TaNb2Se3 (R32)

TaNb2Se3 was built from NbS (P-6m2) by replacing S by Se, then replacing 33.3% of the Nb by Ta in an ordered pattern.

Structure relaxed by r2SCAN in the program VASP. Relaxed separately: the hybrid HSE06 (VASP), PBEsol (GPAW) and the machine-learned potential SevenNet-l3i5.

Computing times, on virtual CPUs of a shared Intel Xeon server
Method | k-points | One run
r2SCAN (VASP) | 8×8×8 | not given
PBEsol (GPAW) | 8×8×8 | 2.3 min on 2 CPUs
MS2 (GPAW) | 8×8×8 | 52 s on 8 CPUs
MS-PBEl (VASP) | 8×8×8 | not given
HSE06 (VASP) | 6×6×6 | not given
SevenNet-l3i5 | n/a | under 1 s on 1 CPU
One run is the wall time to compute the 6-atom cell from scratch, at fixed geometry with those k-points, plus any analysis of its bands, orbitals and charges, which differs between methods. HSE06 (VASP) takes its exact exchange from every second k-point along each axis.

HSE06 tends to make a metal's bands too wide and its moments too large, so a GGA is often nearer to measurement. The density of states is a broadened average over interpolated bands, and can be 20% or more from the value at the Fermi level itself.

Volume per atom (Å³): r2SCAN gives 17.74, HSE06 gives 17.30, PBEsol gives 17.24, SevenNet-l3i5 gives 18.58
Bulk modulus (GPa): r2SCAN gives 164, PBEsol gives 171
Density of states within 0.4 eV of E_F (states/eV per atom): r2SCAN gives 0.65, HSE06 gives 0.51, PBEsol gives 0.68
Shear modulus (GPa): r2SCAN gives 84, PBEsol gives 84
Debye temperature from elasticity (K): r2SCAN gives 381, PBEsol gives 379

It has no band gap in r2SCAN, and the states at the Fermi level are mainly Nb d and Ta d. It has none in HSE06 either.

At 0 K, PBEsol finds no imaginary vibration at the zone centre, though SevenNet-l3i5 finds a vibration that is very soft or unstable.

The crystal is trigonal (R32). Its primitive cell in POSCAR format:
TaNb2Se3
1.0
3.431 0 3.4811
-1.7155 2.9714 3.4811
-1.7155 -2.9714 3.4811
Se Ta Nb
3 1 2
Direct
0.1656 0.5 0.8344
0.5 0.8344 0.1656
0.8344 0.1656 0.5
0 0 0
0.3337 0.3337 0.3337
0.6663 0.6663 0.6663